Relaxed structures: ScSbO4

In ScSbO4, every Sb atom was replaced by P or Ta. Each began in the structure of ScSbO4, and the atoms and the lattice relaxed within its symmetry.

ScSbO4 (P21/c), relaxed in r2SCAN+D3(BJ):
{"group": "P2_1/c", "cell": {"a": 5.691, "b": 4.715, "c": 5.64, "beta": 111.58}, "sites": [["O", "4e", 0.1701, 0.1804, 0.3636], ["O", "4e", 0.3564, 0.7121, 0.6685], ["Sb", "2d", 0.5, 0, 0.5], ["Sc", "2a", 0, 0, 0]]}

ScPO4 (P21/c), unstable to distortion according to a learned potential, relaxed in PBEsol:
{"group": "P2_1/c", "cell": {"a": 5.18, "b": 4.444, "c": 5.051, "beta": 108.04}, "sites": [["O", "4e", 0.2003, 0.1502, 0.3983], ["O", "4e", 0.3716, 0.7399, 0.7077], ["P", "2d", 0.5, 0, 0.5], ["Sc", "2a", 0, 0, 0]]}

ScPO4 (P21/c), unstable to distortion according to a learned potential, relaxed in r2SCAN+D3(BJ):
{"group": "P2_1/c", "cell": {"a": 5.149, "b": 4.442, "c": 5.035, "beta": 107.71}, "sites": [["O", "4e", 0.2013, 0.1498, 0.3991], ["O", "4e", 0.3717, 0.7435, 0.7107], ["P", "2d", 0.5, 0, 0.5], ["Sc", "2a", 0, 0, 0]]}

ScTaO4 (P21/c), relaxed in r2SCAN:
{"group": "P2_1/c", "cell": {"a": 5.706, "b": 4.775, "c": 5.677, "beta": 112.92}, "sites": [["O", "4e", 0.1681, 0.1828, 0.3642], ["O", "4e", 0.3626, 0.707, 0.6682], ["Sc", "2a", 0, 0, 0], ["Ta", "2d", 0.5, 0, 0.5]]}

ScTaO4 (P21/c), relaxed in PBEsol:
{"group": "P2_1/c", "cell": {"a": 5.693, "b": 4.768, "c": 5.664, "beta": 113.08}, "sites": [["O", "4e", 0.1672, 0.1835, 0.3635], ["O", "4e", 0.3621, 0.7062, 0.6674], ["Sc", "2a", 0, 0, 0], ["Ta", "2d", 0.5, 0, 0.5]]}

ScTaO4 (P21/c), relaxed in r2SCAN+D3(BJ):
{"group": "P2_1/c", "cell": {"a": 5.692, "b": 4.763, "c": 5.665, "beta": 112.88}, "sites": [["O", "4e", 0.1678, 0.1831, 0.3641], ["O", "4e", 0.3623, 0.7071, 0.668], ["Sc", "2a", 0, 0, 0], ["Ta", "2d", 0.5, 0, 0.5]]}

ScPO4 (P21/c), held on the lattice of ScSbO4, relaxed in r2SCAN:
{"group": "P2_1/c", "cell": {"a": 5.707, "b": 4.73, "c": 5.655, "beta": 111.65}, "sites": [["O", "4e", 0.2161, 0.1634, 0.4112], ["O", "4e", 0.3677, 0.7007, 0.7469], ["P", "2d", 0.5, 0, 0.5], ["Sc", "2a", 0, 0, 0]]}

ScPO4 (P21/c), held on the lattice of ScSbO4, relaxed in PBEsol:
{"group": "P2_1/c", "cell": {"a": 5.708, "b": 4.728, "c": 5.664, "beta": 111.66}, "sites": [["O", "4e", 0.2148, 0.1626, 0.4101], ["O", "4e", 0.3673, 0.7, 0.742], ["P", "2d", 0.5, 0, 0.5], ["Sc", "2a", 0, 0, 0]]}

ScPO4 (P21/c), held on the lattice of ScSbO4, relaxed in r2SCAN+D3(BJ):
{"group": "P2_1/c", "cell": {"a": 5.691, "b": 4.716, "c": 5.641, "beta": 111.58}, "sites": [["O", "4e", 0.2156, 0.1627, 0.4108], ["O", "4e", 0.3679, 0.702, 0.7456], ["P", "2d", 0.5, 0, 0.5], ["Sc", "2a", 0, 0, 0]]}
